Relaxed structures: RuIr3

One point defect at a time was put into RuIr3: Ru vacancy; Ir-on-Ru antisite; B interstitial. The perfect cell has 32 atoms. Its lattice was held, and the atoms relaxed.

A neutral Ru vacancy in RuIr3 (Pm-3m), 32-atom cell, relaxed in r2SCAN:
{"group": "Pm-3m", "cell": {"a": 7.655}, "sites": [["Ir", "12i", 0, 0.2495, 0.2495], ["Ir", "12j", 0.25, 0.25, 0.5], ["Ru", "1b", 0.5, 0.5, 0.5], ["Ru", "3c", 0, 0.5, 0.5], ["Ru", "3d", 0, 0, 0.5]]}

A neutral Ru vacancy in RuIr3 (Pm-3m), 32-atom cell, relaxed in PBEsol:
{"group": "Pm-3m", "cell": {"a": 7.626}, "sites": [["Ir", "12i", 0, 0.2495, 0.2495], ["Ir", "12j", 0.25, 0.25, 0.5], ["Ru", "1b", 0.5, 0.5, 0.5], ["Ru", "3c", 0, 0.5, 0.5], ["Ru", "3d", 0, 0, 0.5]]}

A neutral Ir-on-Ru antisite in RuIr3 (Pm-3m), 32-atom cell, relaxed in r2SCAN:
{"group": "Pm-3m", "cell": {"a": 7.655}, "sites": [["Ir", "1a", 0, 0, 0], ["Ir", "12i", 0, 0.2508, 0.2508], ["Ir", "12j", 0.2501, 0.2501, 0.5], ["Ru", "1b", 0.5, 0.5, 0.5], ["Ru", "3c", 0, 0.5, 0.5], ["Ru", "3d", 0, 0, 0.5]]}

A neutral Ir-on-Ru antisite in RuIr3 (Pm-3m), 32-atom cell, relaxed in PBEsol:
{"group": "Pm-3m", "cell": {"a": 7.626}, "sites": [["Ir", "1a", 0, 0, 0], ["Ir", "12i", 0, 0.2508, 0.2508], ["Ir", "12j", 0.2501, 0.2501, 0.5], ["Ru", "1b", 0.5, 0.5, 0.5], ["Ru", "3c", 0, 0.5, 0.5], ["Ru", "3d", 0, 0, 0.5]]}

A neutral B interstitial in RuIr3 (Pm-3m), 32-atom cell, relaxed in r2SCAN:
{"group": "P4/mmm", "cell": {"a": 7.655, "c": 7.655}, "sites": [["B", "1d", 0.5, 0.5, 0.5], ["Ir", "4l", 0, 0.2501, 0], ["Ir", "4m", 0, 0.2478, 0.5], ["Ir", "4n", 0.2491, 0.5, 0], ["Ir", "4o", 0.2341, 0.5, 0.5], ["Ir", "8r", 0.248, 0.248, 0.248], ["Ru", "2g", 0, 0, 0.2502], ["Ru", "2h", 0.5, 0.5, 0.2349], ["Ru", "4i", 0, 0.5, 0.2485]]}

A neutral B interstitial in RuIr3 (Pm-3m), 32-atom cell, relaxed in PBEsol:
{"group": "P4/mmm", "cell": {"a": 7.626, "c": 7.626}, "sites": [["B", "1d", 0.5, 0.5, 0.5], ["Ir", "4l", 0, 0.25, 0], ["Ir", "4m", 0, 0.2476, 0.5], ["Ir", "4n", 0.249, 0.5, 0], ["Ir", "4o", 0.2339, 0.5, 0.5], ["Ir", "8r", 0.2482, 0.2482, 0.2481], ["Ru", "2g", 0, 0, 0.25], ["Ru", "2h", 0.5, 0.5, 0.2349], ["Ru", "4i", 0, 0.5, 0.2484]]}
